Computed properties of Sc4BiTe2Se (I4/mmm)

This crystal was built from Sc4BiTe3 (I4/mmm) by replacing 33.3% of the Te by Se in an ordered pattern.

We optimised the atoms and lattice with plane-wave r2SCAN in VASP, keeping the symmetry. We then ran LDA (VASP) on the result. For comparison we relaxed it with PBEsol (GPAW) and the machine-learned potential PET-OMat-S.

Computing times, on virtual CPUs of a shared Intel Xeon server
Method | k-points | One run
r2SCAN (VASP) | 9×9×9 | not given
r2SCAN (GPAW) | 9×9×9 | 12 min on 8 CPUs
PBEsol (GPAW) | 9×9×9 | 5 min on 8 CPUs
LDA (VASP) | 9×9×9 | not given
MS0 (VASP) | 9×9×9 | not given
SCAN (VASP) | 9×9×9 | not given
PET-OMat-S | n/a | under 1 s on 1 CPU
One run is the wall time to compute the 8-atom cell from scratch, at fixed geometry with those k-points, plus any analysis of its bands, orbitals and charges, which differs between methods.

The density of states is a broadened average over interpolated bands, and can be 20% or more from the value at the Fermi level itself.

Tetragonal, I4/mmm (No. 139), with a = 5.831 Å, c = 11.673 Å
Sc 4c (0, 1/2, 0), 4e (0, 0, 0.2691)
Se 2b (0, 0, 1/2)
Te 4d (0, 1/2, 1/4)
Bi 2a (0, 0, 0)

Method | Formation energy (eV/atom) | Volume per atom (Å³) | Bulk modulus (GPa) | Density of states within 0.4 eV of E_F (states/eV per atom)
r2SCAN | −1.276 | 24.80 | n/a | 0.62
PBEsol | −1.160 | 23.72 | n/a | 0.60
PET-OMat-S | −1.078 | 24.93 | 62 | n/a
LDA | n/a | n/a | n/a | 0.68

It has no band gap in r2SCAN, and the states at the Fermi level are mainly Sc d.

At 0 K, PET-OMat-S finds it unstable, with imaginary vibration in a supercell of 64 atoms (down to 46i cm⁻¹). Its r2SCAN energy of mixing from Sc4BiTe3 and Sc4BiSe3 in the I4/mmm structure is +16 meV/atom.